Relaxed structures: CaAuAs

One point defect at a time was put into CaAuAs: Ca vacancy; Au vacancy; As-on-Au antisite. The perfect cell has 24 atoms. Its lattice was held, and the atoms relaxed.

A neutral Ca vacancy in CaAuAs (P63mc), 24-atom cell, relaxed in PBEsol (our DFT code):
{"group": "P3m1", "cell": {"a": 8.773, "c": 7.796}, "sites": [["As", "1b", "1/3", "2/3", 0.2582], ["As", "1c", "2/3", "1/3", 0.7656], ["As", "3d", 0.1659, 0.3317, 0.7791], ["As", "3d", 0.3331, 0.1666, 0.271], ["Au", "1b", "1/3", "2/3", 0.7332], ["Au", "1c", "2/3", "1/3", 0.2488], ["Au", "3d", 0.1647, 0.3293, 0.224], ["Au", "3d", 0.3317, 0.1659, 0.7346], ["Ca", "1a", 0, 0, 0.4985], ["Ca", "3d", 0.0053, 0.5026, 0.498], ["Ca", "3d", 0.5029, 0.0058, 0.9992]]}

A neutral Au vacancy in CaAuAs (P63mc), 24-atom cell, relaxed in PBEsol (our DFT code):
{"group": "P3m1", "cell": {"a": 8.773, "c": 7.796}, "sites": [["As", "1a", 0, 0, 0.2587], ["As", "1b", "1/3", "2/3", 0.7556], ["As", "3d", 0.0156, 0.5078, 0.2553], ["As", "3d", 0.3322, 0.1661, 0.764], ["Au", "1a", 0, 0, 0.743], ["Au", "3d", 0.3405, 0.1702, 0.246], ["Au", "3d", 0.5008, 0.0015, 0.7417], ["Ca", "1c", "2/3", "1/3", 0.0073], ["Ca", "1c", "2/3", "1/3", 0.4915], ["Ca", "3d", 0.1689, 0.3378, 0.4957], ["Ca", "3d", 0.1714, 0.3427, 0.0071]]}

A neutral As-on-Au antisite in CaAuAs (P63mc), 24-atom cell, relaxed in PBEsol (our DFT code):
{"group": "P3m1", "cell": {"a": 8.773, "c": 7.796}, "sites": [["As", "1b", "1/3", "2/3", 0.2879], ["As", "1c", "2/3", "1/3", 0.2491], ["As", "1c", "2/3", "1/3", 0.7437], ["As", "3d", 0.1682, 0.3364, 0.7713], ["As", "3d", 0.3182, 0.1591, 0.2667], ["Au", "1b", "1/3", "2/3", 0.7324], ["Au", "3d", 0.1709, 0.3419, 0.2275], ["Au", "3d", 0.3311, 0.1656, 0.7392], ["Ca", "1a", 0, 0, 0.5057], ["Ca", "1a", 0, 0, 0.9988], ["Ca", "3d", 0.5039, 0.0078, 0.4986], ["Ca", "3d", 0.5087, 0.0174, 0.998]]}

A neutral As-on-Au antisite in CaAuAs (P63mc), 24-atom cell, relaxed in SCAN+rVV10 (VASP) (doubtful):
{"group": "P3m1", "cell": {"a": 8.702, "c": 7.993}, "sites": [["As", "1a", 0, 0, 0.2503], ["As", "1a", 0, 0, 0.7505], ["As", "1c", "2/3", "1/3", 0.267], ["As", "3d", 0.1735, 0.3469, 0.2518], ["As", "3d", 0.5007, 0.0014, 0.752], ["Au", "1c", "2/3", "1/3", 0.7492], ["Au", "3d", 0.1665, 0.333, 0.7502], ["Au", "3d", 0.5022, 0.0043, 0.2458], ["Ca", "1b", "1/3", "2/3", 0.5046], ["Ca", "1b", "1/3", "2/3", 0.9973], ["Ca", "3d", 0.3253, 0.1627, 0.5006], ["Ca", "3d", 0.3266, 0.1633, 0.0006]]}
